Relaxed structures: CsBiSTe

In CsBiSTe, every Bi atom was replaced by As or Sb. Each began in the structure of CsBiSTe, and the atoms and the lattice relaxed within its symmetry.

CsBiSTe (R3m), relaxed in GAM (VASP):
{"group": "R3m", "cell": {"a": 4.533, "c": 25.894}, "sites": [["Bi", "3a", 0, 0, 0.5181], ["Cs", "3a", 0, 0, 0.9984], ["S", "3a", 0, 0, 0.2422], ["Te", "3a", 0, 0, 0.7811]]}

CsBiSTe (R3m), relaxed in r2SCAN+SOC (our DFT code):
{"group": "R3m", "cell": {"a": 4.409, "c": 25.668}, "sites": [["Bi", "3a", 0, 0, 0.482], ["Cs", "3a", 0, 0, 0.0006], ["S", "3a", 0, 0, 0.7578], ["Te", "3a", 0, 0, 0.2197]]}

CsBiSTe (R3m), relaxed in PBEsol0+SOC (our DFT code):
{"group": "R3m", "cell": {"a": 4.33, "c": 25.283}, "sites": [["Bi", "3a", 0, 0, 0.4821], ["Cs", "3a", 0, 0, 0.0004], ["S", "3a", 0, 0, 0.7577], ["Te", "3a", 0, 0, 0.2199]]}

CsBiSTe (R3m), relaxed in LDA (CP2K):
{"group": "R3m", "cell": {"a": 4.334, "c": 24.815}, "sites": [["Bi", "3a", 0, 0, 0.4818], ["Cs", "3a", 0, 0, 0.0005], ["S", "3a", 0, 0, 0.7567], ["Te", "3a", 0, 0, 0.2211]]}

CsAsSTe (R3m), unstable to distortion according to a learned potential, relaxed in PBEsol (our DFT code):
{"group": "R3m", "cell": {"a": 4.046, "c": 24.888}, "sites": [["As", "3a", 0, 0, 0.5182], ["Cs", "3a", 0, 0, 0.9987], ["S", "3a", 0, 0, 0.237], ["Te", "3a", 0, 0, 0.786]]}

CsAsSTe (R3m), unstable to distortion according to a learned potential, relaxed in GAM (VASP):
{"group": "R3m", "cell": {"a": 4.24, "c": 25.589}, "sites": [["As", "3a", 0, 0, 0.4825], ["Cs", "3a", 0, 0, 0.0034], ["S", "3a", 0, 0, 0.7624], ["Te", "3a", 0, 0, 0.2118]]}

CsAsSTe (R3m), unstable to distortion according to a learned potential, relaxed in HSE06 (our DFT code):
{"group": "R3m", "cell": {"a": 4.086, "c": 25.185}, "sites": [["As", "3a", 0, 0, 0.4822], ["Cs", "3a", 0, 0, 0.0016], ["S", "3a", 0, 0, 0.7638], ["Te", "3a", 0, 0, 0.2126]]}

CsAsSTe (R3m), unstable to distortion according to a learned potential, relaxed in LDA (CP2K):
{"group": "R3m", "cell": {"a": 4.042, "c": 24.549}, "sites": [["As", "3a", 0, 0, 0.4815], ["Cs", "3a", 0, 0, 0.0015], ["S", "3a", 0, 0, 0.7625], ["Te", "3a", 0, 0, 0.2145]]}

CsSbSTe (R3m), unstable to distortion according to a learned potential, relaxed in PBEsol (our DFT code):
{"group": "R3m", "cell": {"a": 4.256, "c": 25.151}, "sites": [["Cs", "3a", 0, 0, 0.0004], ["S", "3a", 0, 0, 0.7593], ["Sb", "3a", 0, 0, 0.4816], ["Te", "3a", 0, 0, 0.2188]]}

CsSbSTe (R3m), unstable to distortion according to a learned potential, relaxed in GAM (VASP):
{"group": "R3m", "cell": {"a": 4.434, "c": 25.808}, "sites": [["Cs", "3a", 0, 0, 0.9978], ["S", "3a", 0, 0, 0.2406], ["Sb", "3a", 0, 0, 0.5182], ["Te", "3a", 0, 0, 0.7833]]}

CsSbSTe (R3m), unstable to distortion according to a learned potential, relaxed in r2SCAN+SOC (our DFT code):
{"group": "R3m", "cell": {"a": 4.316, "c": 25.554}, "sites": [["Cs", "3a", 0, 0, 0.0006], ["S", "3a", 0, 0, 0.7598], ["Sb", "3a", 0, 0, 0.4818], ["Te", "3a", 0, 0, 0.2179]]}

CsSbSTe (R3m), unstable to distortion according to a learned potential, relaxed in HSE06 (our DFT code):
{"group": "R3m", "cell": {"a": 4.299, "c": 25.462}, "sites": [["Cs", "3a", 0, 0, 0.0005], ["S", "3a", 0, 0, 0.7603], ["Sb", "3a", 0, 0, 0.4818], ["Te", "3a", 0, 0, 0.2174]]}

CsSbSTe (R3m), unstable to distortion according to a learned potential, relaxed in PBEsol0+SOC (our DFT code):
{"group": "R3m", "cell": {"a": 4.239, "c": 25.169}, "sites": [["Cs", "3a", 0, 0, 0.0003], ["S", "3a", 0, 0, 0.7598], ["Sb", "3a", 0, 0, 0.4818], ["Te", "3a", 0, 0, 0.2182]]}

CsSbSTe (R3m), unstable to distortion according to a learned potential, relaxed in LDA (CP2K):
{"group": "R3m", "cell": {"a": 4.254, "c": 24.78}, "sites": [["Cs", "3a", 0, 0, 0.9993], ["S", "3a", 0, 0, 0.2417], ["Sb", "3a", 0, 0, 0.5184], ["Te", "3a", 0, 0, 0.7805]]}
